Sc5Co4Ga (P4/mmm)

The starting structure is a calculated one from the Open Quantum Materials Database.

Structure relaxed by r2SCAN in our DFT code. Also run on that structure: the hybrid HSE06 (our DFT code). Relaxed separately: PBEsol (our DFT code).

Computing times, on virtual CPUs of a shared AMD EPYC server
Method | k-points | One run
r2SCAN (our DFT code) | 10×10×2 | 66 s on 2 CPUs
r2SCAN (VASP) | 10×10×2 | not given
PBEsol (our DFT code) | 10×10×2 | 87 s on 1 CPU
r2SCAN (our DFT code, second run) | 10×10×2 | 64 s on 1 CPU
HSE06 (our DFT code) | 10×10×2 | 58 s on 12 CPUs
HSEsol (our DFT code) | 10×10×2 | 50 s on 12 CPUs
PBEsol+DMFT (w2dynamics) | 12×12×2 | not given
One run is the wall time to compute the 10-atom cell from scratch, at fixed geometry with those k-points, plus any analysis of its bands, orbitals and charges, which differs between methods. DMFT's k-points and times are for primitive cells, which can have fewer atoms, and one run covers its bands and all the iterations of its loop.

r2SCAN tends to overstate a metal's moments. HSE06 tends to make a metal's bands too wide and its moments too large, so a GGA is often nearer to measurement. The density of states is a broadened average over interpolated bands, and can be 20% or more from the value at the Fermi level itself. Bulk Sc5Co4Ga was computed with parallel spins. At its relaxed geometry under PBEsol, the lower of two antiparallel starts ends within 15 meV per magnetic atom, so the true order is left open. That test may not hold for r2SCAN, which finds much larger moments.

The crystal is tetragonal (P4/mmm). Its primitive cell in extended XYZ format, in Å:
10
Lattice="3.1691 0 0 0 3.1691 0 0 0 16.158" pbc="T T T"
Sc 0 0 0
Sc 0 0 3.124
Sc 0 0 13.034
Sc 0 0 6.233
Sc 0 0 9.925
Co 1.585 1.585 1.579
Co 1.585 1.585 14.579
Co 1.585 1.585 4.778
Co 1.585 1.585 11.38
Ga 1.585 1.585 8.079

Property | Method and value
Formation energy (eV/atom) | r2SCAN gives −0.416, PBEsol gives −0.422
Spin moment per atom (μB) | r2SCAN gives 0.15, HSE06 gives 0.15, PBEsol gives 0.09
Volume per atom (Å³) | r2SCAN gives 16.23, PBEsol gives 15.28
Bulk modulus (GPa) | PBEsol gives 115
Density of states at E_F (states/eV per atom) | r2SCAN gives 0.37, HSE06 gives 0.30, PBEsol gives 0.51
Shear modulus (GPa) | PBEsol gives 55

It has no band gap in r2SCAN, and the states at the Fermi level are mainly Sc d and Co d. It has none in HSE06 or HSEsol either. Dynamical mean-field theory (PBEsol+DMFT in w2dynamics; U = 7.3 eV and J = 0.88 eV on Co d) describes the paramagnet at 600 K. Such results depend on U and J. The paramagnet is a Fermi liquid. It has a mass enhancement of 1.6 and no large unscreened d moment.

At 0 K, PBEsol finds no imaginary vibration at the zone centre.